Relaxed structures: Al6BP7

In Al6BP7, one P atom in 21 (site 4 of 7) was replaced by As or Se. All runs used one cell of 42 atoms, in which the atoms and the lattice relaxed.

Al6BP7 (R3m), relaxed in r2SCAN+D3(BJ):
{"group": "R3m", "cell": {"a": 3.773, "c": 65.156}, "sites": [["Al", "3a", 0, 0, 0.1435], ["Al", "3a", 0, 0, 0.4279], ["Al", "3a", 0, 0, 0.5747], ["Al", "3a", 0, 0, 0.7123], ["Al", "3a", 0, 0, 0.8591], ["Al", "3a", 0, 0, 0.9967], ["B", "3a", 0, 0, 0.2844], ["P", "3a", 0, 0, 0.1074], ["P", "3a", 0, 0, 0.2542], ["P", "3a", 0, 0, 0.3918], ["P", "3a", 0, 0, 0.5386], ["P", "3a", 0, 0, 0.6761], ["P", "3a", 0, 0, 0.823], ["P", "3a", 0, 0, 0.9605]]}

As substituting for P (site 4 of 7) in Al6BP7 (R3m), 1 in 21, relaxed in r2SCAN:
42
Lattice="-5.6945 -3.2877 0 0 -6.5754 0 1.8983 1.096 21.8329" pbc="T T T"
Al -3.797 -6.575 0.212
Al -1.898 -3.289 0.212
Al 0.001 0 0.21
P -3.797 -6.575 2.582
P -1.898 -3.288 2.582
P 0.001 0 2.58
B -1.896 -5.48 3.201
B -3.799 -2.193 3.201
B 0.001 -2.19 3.201
P -1.896 -5.481 5.171
P -3.799 -2.193 5.171
P 0 -2.189 5.171
Al -3.792 -4.386 6.009
Al 0 -4.379 6.01
Al -1.903 -1.098 6.009
P -3.788 -4.389 8.374
P 0 -4.374 8.374
P -1.907 -1.101 8.374
Al -3.796 -6.575 9.223
Al -1.898 -3.288 9.223
Al 0 0 9.168
P -3.796 -6.575 11.594
P -1.898 -3.288 11.594
As 0 0 11.595
Al -1.942 -5.454 12.46
Al -3.753 -2.167 12.46
Al 0 -2.242 12.46
P -1.903 -5.477 14.823
P -3.791 -2.189 14.823
P 0 -2.198 14.823
Al -3.798 -4.382 15.655
Al 0 -4.386 15.655
Al -1.896 -1.095 15.655
P -3.798 -4.382 18.019
P 0 -4.386 18.019
P -1.896 -1.095 18.019
Al -3.796 -6.575 18.85
Al -1.898 -3.288 18.85
Al 0 0 18.856
P -3.796 -6.575 21.215
P -1.898 -3.288 21.215
P 0 0 21.219

As substituting for P (site 4 of 7) in Al6BP7 (R3m), 1 in 21, relaxed in PBEsol:
42
Lattice="-5.6757 -3.2769 0 0 -6.5537 0 1.8919 1.0923 21.8268" pbc="T T T"
Al -3.785 -6.553 0.224
Al -1.892 -3.278 0.224
Al 0.001 0 0.223
P -3.785 -6.553 2.594
P -1.892 -3.278 2.594
P 0.001 0 2.592
B -1.89 -5.462 3.19
B -3.787 -2.186 3.19
B 0.001 -2.183 3.19
P -1.889 -5.463 5.154
P -3.787 -2.186 5.154
P 0 -2.181 5.154
Al -3.779 -4.372 6.002
Al 0 -4.364 6.002
Al -1.897 -1.095 6.002
P -3.774 -4.375 8.362
P 0 -4.358 8.362
P -1.901 -1.098 8.362
Al -3.784 -6.554 9.218
Al -1.892 -3.277 9.218
Al 0 0 9.161
P -3.784 -6.554 11.584
P -1.892 -3.277 11.584
As 0 0 11.586
Al -1.937 -5.435 12.459
Al -3.738 -2.158 12.459
Al 0 -2.237 12.459
P -1.897 -5.459 14.818
P -3.779 -2.182 14.818
P 0 -2.191 14.818
Al -3.786 -4.368 15.657
Al 0 -4.372 15.657
Al -1.89 -1.091 15.657
P -3.786 -4.368 18.017
P 0 -4.372 18.017
P -1.889 -1.091 18.017
Al -3.784 -6.553 18.853
Al -1.892 -3.277 18.853
Al 0 0 18.86
P -3.784 -6.553 21.214
P -1.892 -3.277 21.214
P -0.001 0 21.219

As substituting for P (site 4 of 7) in Al6BP7 (R3m), 1 in 21, relaxed in r2SCAN+D3(BJ):
42
Lattice="-5.6697 -3.2734 0 0 -6.5467 0 1.89 1.0912 21.7556" pbc="T T T"
Al -3.781 -6.546 0.213
Al -1.89 -3.274 0.213
Al 0.001 0 0.211
P -3.78 -6.546 2.574
P -1.89 -3.274 2.574
P 0.001 0 2.572
B -1.888 -5.456 3.186
B -3.782 -2.184 3.186
B 0.001 -2.18 3.186
P -1.887 -5.457 5.152
P -3.782 -2.184 5.152
P 0 -2.179 5.152
Al -3.775 -4.367 5.989
Al 0 -4.359 5.989
Al -1.894 -1.094 5.989
P -3.771 -4.37 8.343
P 0 -4.354 8.343
P -1.899 -1.096 8.343
Al 0 0 9.136
Al -3.78 -6.547 9.192
Al -1.89 -3.273 9.192
P -3.78 -6.547 11.552
P -1.89 -3.273 11.552
As 0 0 11.553
Al -1.933 -5.43 12.417
Al -3.736 -2.157 12.417
Al 0 -2.232 12.417
P -1.895 -5.453 14.77
P -3.775 -2.179 14.77
P 0 -2.188 14.77
Al -3.782 -4.363 15.601
Al 0 -4.367 15.601
Al -1.888 -1.09 15.601
P -3.781 -4.363 17.955
P 0 -4.367 17.955
P -1.888 -1.09 17.955
Al -3.78 -6.547 18.784
Al -1.89 -3.273 18.784
Al 0 0 18.79
P -3.78 -6.547 21.139
P -1.89 -3.274 21.139
P 0 0 21.144

Se substituting for P (site 4 of 7) in Al6BP7 (R3m), 1 in 21, spin-polarized, relaxed in r2SCAN:
42
Lattice="-5.6982 -3.2899 0.0058 -0.0059 -6.5695 0.0029 1.8827 1.087 21.8156" pbc="T T T"
Al -3.803 -6.574 0.233
Al -1.902 -3.287 0.23
Al -0.001 -0.001 0.227
P -3.801 -6.573 2.598
P -1.901 -3.285 2.595
P 0 0 2.592
B -1.908 -5.479 3.188
B -3.8 -2.194 3.188
B -0.006 -2.192 3.185
P -1.904 -5.477 5.166
P -3.8 -2.194 5.166
P -0.003 -2.19 5.163
Al -3.804 -4.385 5.979
Al -0.007 -4.381 5.976
Al -1.902 -1.098 5.977
P -3.79 -4.395 8.364
P -0.008 -4.364 8.361
P -1.918 -1.107 8.363
Al -0.004 -0.002 9.046
Al -3.809 -6.576 9.195
Al -1.907 -3.29 9.192
P -3.813 -6.576 11.568
P -1.91 -3.294 11.566
Se -0.008 -0.004 11.58
Al -2.017 -5.425 12.501
Al -0.014 -2.314 12.498
Al -3.703 -2.138 12.498
P -1.914 -5.485 14.824
P -3.814 -2.202 14.822
P -0.015 -2.195 14.821
Al -3.813 -4.391 15.67
Al -0.017 -4.386 15.667
Al -1.914 -1.105 15.666
P -3.817 -4.393 18.018
P -0.02 -4.389 18.015
P -1.916 -1.106 18.015
Al -3.82 -6.583 18.862
Al -1.919 -3.296 18.859
Al -0.017 -0.01 18.854
P -3.819 -6.582 21.216
P -1.918 -3.296 21.213
P -0.017 -0.01 21.209

Se substituting for P (site 4 of 7) in Al6BP7 (R3m), 1 in 21, spin-polarized, relaxed in PBEsol:
42
Lattice="-5.6784 -3.2784 0.0024 -0.0068 -6.5451 0.0012 1.8858 1.0888 21.8167" pbc="T T T"
Al -3.79 -6.549 0.244
Al -1.895 -3.274 0.242
Al 0 0 0.24
P -3.788 -6.549 2.608
P -1.894 -3.273 2.606
P 0.002 0.001 2.605
B -1.9 -5.458 3.176
B -3.786 -2.186 3.176
B -0.005 -2.183 3.175
P -1.898 -5.457 5.146
P -3.787 -2.186 5.147
P -0.004 -2.182 5.145
Al -3.791 -4.37 5.967
Al -0.008 -4.365 5.966
Al -1.896 -1.095 5.967
P -3.775 -4.38 8.348
P -0.009 -4.345 8.347
P -1.913 -1.104 8.349
Al -0.004 -0.002 9.044
Al -3.796 -6.553 9.186
Al -1.902 -3.278 9.184
P -3.796 -6.549 11.555
P -1.898 -3.28 11.554
Se -0.001 -0.001 11.571
Al -2.004 -5.404 12.503
Al -0.01 -2.301 12.501
Al -3.686 -2.128 12.5
P -1.896 -5.46 14.824
P -3.793 -2.19 14.823
P -0.005 -2.178 14.823
Al -3.789 -4.372 15.676
Al -0.009 -4.362 15.674
Al -1.901 -1.098 15.674
P -3.792 -4.37 18.02
P -0.01 -4.366 18.019
P -1.898 -1.096 18.019
Al -3.797 -6.553 18.87
Al -1.902 -3.278 18.868
Al -0.006 -0.004 18.865
P -3.796 -6.552 21.219
P -1.9 -3.278 21.218
P -0.006 -0.003 21.215

Se substituting for P (site 4 of 7) in Al6BP7 (R3m), 1 in 21, spin-polarized, relaxed in r2SCAN+D3(BJ):
42
Lattice="-5.6725 -3.275 0.0045 -0.0057 -6.5402 0.0022 1.8779 1.0842 21.7425" pbc="T T T"
Al -3.786 -6.544 0.233
Al -1.893 -3.271 0.231
Al -0.001 0 0.228
P -3.784 -6.544 2.589
P -1.892 -3.27 2.586
P 0.001 0 2.584
B -1.898 -5.454 3.173
B -3.782 -2.183 3.173
B -0.006 -2.182 3.171
P -1.895 -5.453 5.146
P -3.783 -2.184 5.147
P -0.003 -2.18 5.143
Al -3.786 -4.365 5.959
Al -0.007 -4.361 5.956
Al -1.893 -1.093 5.958
P -3.772 -4.376 8.333
P -0.009 -4.344 8.331
P -1.909 -1.102 8.335
Al -0.003 -0.001 9.019
Al -3.792 -6.548 9.162
Al -1.899 -3.275 9.16
P -3.795 -6.545 11.526
P -1.898 -3.279 11.524
Se -0.004 -0.002 11.539
Al -2.004 -5.402 12.459
Al -0.013 -2.3 12.457
Al -3.684 -2.127 12.455
P -1.901 -5.459 14.773
P -3.794 -2.191 14.771
P -0.011 -2.182 14.771
Al -3.792 -4.371 15.618
Al -0.014 -4.364 15.616
Al -1.904 -1.099 15.615
P -3.796 -4.371 17.956
P -0.016 -4.367 17.954
P -1.904 -1.099 17.954
Al -3.799 -6.552 18.799
Al -1.906 -3.279 18.797
Al -0.013 -0.008 18.792
P -3.798 -6.55 21.143
P -1.905 -3.279 21.141
P -0.013 -0.007 21.137
